Computed properties of Y3ZnAl3Si2 (P-62m)

This crystal was derived from Y3PdAl3Si2 (P-62m) by replacing Pd by Zn.

Method
r2SCAN: meta-GGA DFT (our DFT code), gave the structure
HSE06: hybrid DFT (our DFT code), relaxed for itself
PBEsol: plane-wave DFT (our DFT code), relaxed for itself

Computing times, on virtual CPUs of a shared AMD EPYC server
Method | k-points | One run
r2SCAN (our DFT code) | 5×5×7 | 29 s on 1 CPU
PBEsol (our DFT code) | 5×5×7 | 20 s on 1 CPU
r2SCAN+SOC (our DFT code) | 5×5×7 | 60 s on 1 CPU
MS-PBEl (VASP) | 5×5×7 | not given
HSEsol (our DFT code) | 5×5×7 | 43 s on 4 CPUs
HSE06 (our DFT code) | 5×5×7 | 46 s on 4 CPUs
One run is the wall time to compute the 9-atom cell from scratch, at fixed geometry with those k-points, plus any analysis of its bands, orbitals and charges, which differs between methods.

The resistivity is only the part that phonons cause in a perfect, ordered crystal, by the Boltzmann equation with harmonic phonons and no thermal expansion. In tests, half of 74 compounds measured 1.1 to 2 times r2SCAN's value, or 1.2 to 2.1 times PBEsol's, in part from their defects. A quarter measured more, carbides often several times as much, and a few about a third less than was computed. The mean over directions is the inverse of the mean conductivity, and is near a polycrystal's value. HSE06 tends to make a metal's bands too wide and its moments too large, so a GGA is often nearer to measurement.

Structure
The crystal is hexagonal (P-62m). Its primitive cell in POSCAR format:
Y3ZnAl3Si2
1.0
7 0 0
-3.5 6.0622 0
0 0 4.1462
Al Si Y Zn
3 2 3 1
Direct
0.7563 0 0.5
0.2437 0.2437 0.5
0 0.7563 0.5
0.3333 0.6667 0.5
0.6667 0.3333 0.5
0.4032 0 0
0.5968 0.5968 0
0 0.4032 0
0 0 0

Stability
At 0 K, r2SCAN finds no imaginary vibration in a supercell of 108 atoms.

Properties
Formation energy (eV/atom): r2SCAN gives −0.655, HSE06 gives −0.664, PBEsol gives −0.650
Volume per atom (Å³): r2SCAN gives 19.55, HSE06 gives 19.56, PBEsol gives 19.09
Resistivity from phonons at 300 K (mean over directions), in μΩ cm: r2SCAN gives 46.0, PBEsol gives 48.4
Bulk modulus (GPa): HSE06 gives 88, PBEsol gives 90

It has no band gap in r2SCAN. It has none in HSEsol or HSE06 either.